Relaxed structures: InAlNSb

One point defect at a time was put into InAlNSb: N vacancy; Sb-on-Al antisite; In-on-Sb antisite. The perfect cell has 36 atoms. Its lattice was held, and the atoms relaxed.

A neutral N vacancy in InAlNSb (P3m1), 36-atom cell, relaxed in PBEsol:
{"group": "R3m", "cell": {"a": 11.623, "c": 19.663}, "sites": [["Al", "3a", 0, 0, 0.238], ["Al", "3a", 0, 0, 0.5225], ["Al", "3a", 0, 0, 0.8587], ["Al", "18c", 0.0019, 0.3348, 0.1909], ["In", "9b", 0.0987, 0.5494, 0.9763], ["In", "9b", 0.1104, 0.2208, 0.9835], ["In", "9b", 0.1109, 0.2217, 0.6463], ["N", "3a", 0, 0, 0.6173], ["N", "3a", 0, 0, 0.9525], ["N", "18c", 0.0006, 0.3417, 0.2853], ["Sb", "9b", 0.0977, 0.1955, 0.1308], ["Sb", "9b", 0.1106, 0.5553, 0.1212], ["Sb", "9b", 0.1109, 0.5555, 0.4576]]}

A neutral Sb-on-Al antisite in InAlNSb (P3m1), 36-atom cell, relaxed in PBEsol:
{"group": "R3m", "cell": {"a": 11.623, "c": 19.663}, "sites": [["Al", "3a", 0, 0, 0.527], ["Al", "3a", 0, 0, 0.8612], ["Al", "18c", 0.0099, 0.3379, 0.5277], ["In", "9b", 0.108, 0.554, 0.9792], ["In", "9b", 0.1107, 0.2213, 0.6495], ["In", "9b", 0.111, 0.2219, 0.9807], ["N", "3a", 0, 0, 0.2835], ["N", "3a", 0, 0, 0.6217], ["N", "3a", 0, 0, 0.9565], ["N", "18c", 0.003, 0.3337, 0.6218], ["Sb", "3a", 0, 0, 0.1769], ["Sb", "9b", 0.0807, 0.5404, 0.7914], ["Sb", "9b", 0.1094, 0.2189, 0.4577], ["Sb", "9b", 0.1105, 0.2211, 0.7937]]}

A neutral In-on-Sb antisite in InAlNSb (P3m1), 36-atom cell, relaxed in PBEsol:
{"group": "R3m", "cell": {"a": 11.623, "c": 19.663}, "sites": [["Al", "9b", 0.213, 0.1065, 0.9755], ["Al", "9b", 0.2208, 0.4417, 0.3], ["Al", "9b", 0.2222, 0.4444, 0.9708], ["In", "3a", 0, 0, 0.0967], ["In", "3a", 0, 0, 0.426], ["In", "3a", 0, 0, 0.7538], ["In", "3a", 0, 0, 0.892], ["In", "18c", 0.0021, 0.3333, 0.4258], ["N", "9b", 0.2197, 0.4394, 0.3942], ["N", "9b", 0.222, 0.444, 0.7357], ["N", "9b", 0.222, 0.444, 0.0656], ["Sb", "3a", 0, 0, 0.2396], ["Sb", "3a", 0, 0, 0.5698], ["Sb", "18c", 0.0005, 0.3247, 0.9036]]}
